Relaxed structures: TaCu5

The outermost plane of Cu on both faces of a (101) film of TaCu5 was replaced by Rh, Ag or Pt. The film has 24 atoms in its cell. They relaxed, at the in-plane lattice that an earlier step gave it.

A (101) film of TaCu5, about 10 Å thick ({301} on the underlying tetragonal axes), relaxed in PBEsol:
24
Lattice="10.5313 0 0 0 2.7075 0 0 0 22.6606" pbc="T T F"
Cu 6.48 0 6.671
Cu 1.517 1.354 6.724
Cu 4.505 1.354 7.329
Ta 9.833 0 7.396
Cu 7.672 1.354 8.256
Cu 2.751 0 8.355
Cu 5.672 0 9.068
Cu 0.828 1.354 9.193
Ta 9.196 0 10.048
Cu 3.873 1.354 10.078
Cu 6.915 1.354 10.748
Cu 1.958 0 10.912
Cu 5.092 0 11.748
Cu 0.135 1.354 11.912
Ta 8.385 0 12.613
Cu 3.177 1.354 12.583
Cu 6.222 1.354 13.468
Cu 1.379 0 13.592
Cu 4.299 0 14.306
Cu 9.91 1.354 14.405
Ta 7.749 0 15.265
Cu 2.546 1.354 15.331
Cu 5.533 1.354 15.936
Cu 0.57 0 15.99

A (101) film of TaCu5, about 10 Å thick ({301} on the underlying tetragonal axes), relaxed in r2SCAN:
24
Lattice="10.5313 0 0 0 2.7075 0 0 0 22.6606" pbc="T T F"
Cu 6.501 0 6.621
Cu 1.553 1.354 6.678
Cu 4.519 1.354 7.265
Ta 9.864 0 7.366
Cu 7.686 1.354 8.219
Cu 2.781 0 8.323
Cu 5.67 0 9.025
Cu 0.857 1.354 9.173
Ta 9.21 0 10.042
Cu 3.88 1.354 10.069
Cu 6.906 1.354 10.722
Cu 1.96 0 10.911
Cu 5.091 0 11.749
Cu 0.144 1.354 11.938
Ta 8.372 0 12.619
Cu 3.17 1.354 12.592
Cu 6.193 1.354 13.487
Cu 1.38 0 13.636
Cu 4.27 0 14.337
Cu 9.896 1.354 14.441
Ta 7.717 0 15.295
Cu 2.531 1.354 15.396
Cu 0.549 0 16.04
Cu 5.497 1.354 15.983

A (101) film of TaCu5, about 10 Å thick ({301} on the underlying tetragonal axes), with Rh for the outermost Cu, relaxed in PBEsol:
24
Lattice="10.5313 0 0 0 2.7075 0 0 0 22.318" pbc="T T F"
Rh 7.504 0 6.09
Rh 1.342 1.354 6.437
Cu 5.31 1.354 6.972
Ta 9.751 0 7.113
Cu 3.136 0 7.823
Cu 7.583 1.354 8.209
Cu 0.97 1.354 8.942
Cu 5.595 0 8.983
Cu 3.739 1.354 9.847
Ta 9.208 0 9.871
Cu 6.943 1.354 10.63
Cu 1.951 0 10.814
Cu 5.099 0 11.504
Cu 0.108 1.354 11.688
Ta 8.373 0 12.447
Cu 3.311 1.354 12.471
Cu 1.456 0 13.335
Cu 6.08 1.354 13.376
Cu 9.998 1.354 14.109
Cu 3.914 0 14.495
Ta 7.83 0 15.205
Cu 1.741 1.354 15.346
Rh 5.709 1.354 15.881
Rh 10.077 0 16.228

A (101) film of TaCu5, about 10 Å thick ({301} on the underlying tetragonal axes), with Rh for the outermost Cu, relaxed in r2SCAN:
24
Lattice="10.5313 0 0 0 2.7075 0 0 0 22.318" pbc="T T F"
Rh 7.581 0 6.008
Rh 1.392 1.354 6.359
Cu 5.374 1.354 6.917
Ta 9.802 0 7.058
Cu 3.185 0 7.783
Cu 7.628 1.354 8.154
Cu 5.596 0 8.944
Cu 1.033 1.354 8.884
Cu 3.734 1.354 9.847
Ta 9.261 0 9.86
Cu 6.961 1.354 10.569
Cu 1.92 0 10.816
Cu 5.13 0 11.502
Cu 0.09 1.354 11.749
Ta 8.321 0 12.458
Cu 3.316 1.354 12.471
Cu 1.454 0 13.374
Cu 6.018 1.354 13.434
Cu 9.953 1.354 14.164
Cu 3.865 0 14.535
Ta 7.78 0 15.26
Cu 1.676 1.354 15.401
Rh 5.658 1.354 15.959
Rh 10 0 16.31

A (101) film of TaCu5, about 10 Å thick ({301} on the underlying tetragonal axes), with Ag for the outermost Cu, relaxed in PBEsol:
24
Lattice="10.5313 0 0 0 2.7075 0 0 0 22.318" pbc="T T F"
Ag 6.705 0 6.172
Ag 1.634 1.354 6.301
Cu 4.555 1.354 7.069
Ta 9.753 0 7.198
Cu 2.86 0 8.216
Cu 7.643 1.354 8.16
Cu 5.636 0 8.863
Cu 0.835 1.354 8.912
Ta 9.228 0 9.877
Cu 3.915 1.354 9.967
Cu 6.898 1.354 10.569
Cu 1.923 0 10.663
Cu 5.127 0 11.655
Cu 0.152 1.354 11.749
Ta 8.353 0 12.441
Cu 3.135 1.354 12.351
Cu 6.215 1.354 13.406
Cu 1.414 0 13.455
Cu 4.19 0 14.102
Cu 9.939 1.354 14.158
Ta 7.828 0 15.12
Cu 2.495 1.354 15.249
Ag 5.416 1.354 16.016
Ag 0.345 0 16.146

A (101) film of TaCu5, about 10 Å thick ({301} on the underlying tetragonal axes), with Ag for the outermost Cu, relaxed in r2SCAN:
24
Lattice="10.5313 0 0 0 2.7075 0 0 0 22.318" pbc="T T F"
Ag 6.75 0 6.092
Ag 1.67 1.354 6.23
Cu 4.589 1.354 7.015
Ta 9.774 0 7.165
Cu 7.647 1.354 8.129
Cu 2.898 0 8.184
Cu 5.637 0 8.833
Cu 0.864 1.354 8.877
Ta 9.241 0 9.868
Cu 3.925 1.354 9.966
Cu 1.921 0 10.65
Cu 6.89 1.354 10.551
Cu 5.129 0 11.668
Cu 0.16 1.354 11.767
Cu 3.126 1.354 12.352
Ta 8.34 0 12.45
Cu 6.186 1.354 13.441
Cu 1.414 0 13.485
Cu 4.152 0 14.134
Cu 9.935 1.354 14.189
Ta 7.808 0 15.153
Cu 2.461 1.354 15.303
Ag 5.38 1.354 16.088
Ag 0.3 0 16.226

A (101) film of TaCu5, about 10 Å thick ({301} on the underlying tetragonal axes), with Pt for the outermost Cu, relaxed in PBEsol:
24
Lattice="10.5313 0 0 0 2.7075 0 0 0 22.318" pbc="T T F"
Pt 7.49 0 6.024
Pt 1.452 1.354 6.434
Cu 5.341 1.354 6.927
Ta 9.795 0 7.113
Cu 3.275 0 7.758
Cu 7.618 1.354 8.186
Cu 5.59 0 8.973
Cu 0.985 1.354 8.976
Cu 3.711 1.354 9.833
Ta 9.23 0 9.866
Cu 6.953 1.354 10.593
Cu 1.949 0 10.844
Cu 5.101 0 11.473
Cu 0.097 1.354 11.725
Ta 8.352 0 12.452
Cu 3.339 1.354 12.485
Cu 1.46 0 13.345
Cu 6.066 1.354 13.341
Cu 9.963 1.354 14.132
Cu 3.775 0 14.56
Ta 7.786 0 15.204
Cu 1.709 1.354 15.391
Pt 5.598 1.354 15.884
Pt 10.092 0 16.293

A (101) film of TaCu5, about 10 Å thick ({301} on the underlying tetragonal axes), with Pt for the outermost Cu, relaxed in r2SCAN:
24
Lattice="10.5313 0 0 0 2.7075 0 0 0 22.318" pbc="T T F"
Pt 7.553 0 5.96
Pt 1.487 1.354 6.371
Cu 5.386 1.354 6.874
Ta 9.834 0 7.08
Cu 3.321 0 7.705
Cu 7.646 1.354 8.149
Cu 5.589 0 8.937
Cu 1.035 1.354 8.951
Cu 3.697 1.354 9.813
Ta 9.266 0 9.858
Cu 6.961 1.354 10.552
Cu 1.942 0 10.863
Cu 5.108 0 11.455
Cu 0.09 1.354 11.766
Ta 8.316 0 12.46
Cu 3.353 1.354 12.505
Cu 1.461 0 13.381
Cu 6.015 1.354 13.367
Cu 9.936 1.354 14.169
Cu 3.729 0 14.613
Ta 7.747 0 15.238
Cu 1.664 1.354 15.444
Pt 5.564 1.354 15.947
Pt 10.029 0 16.358
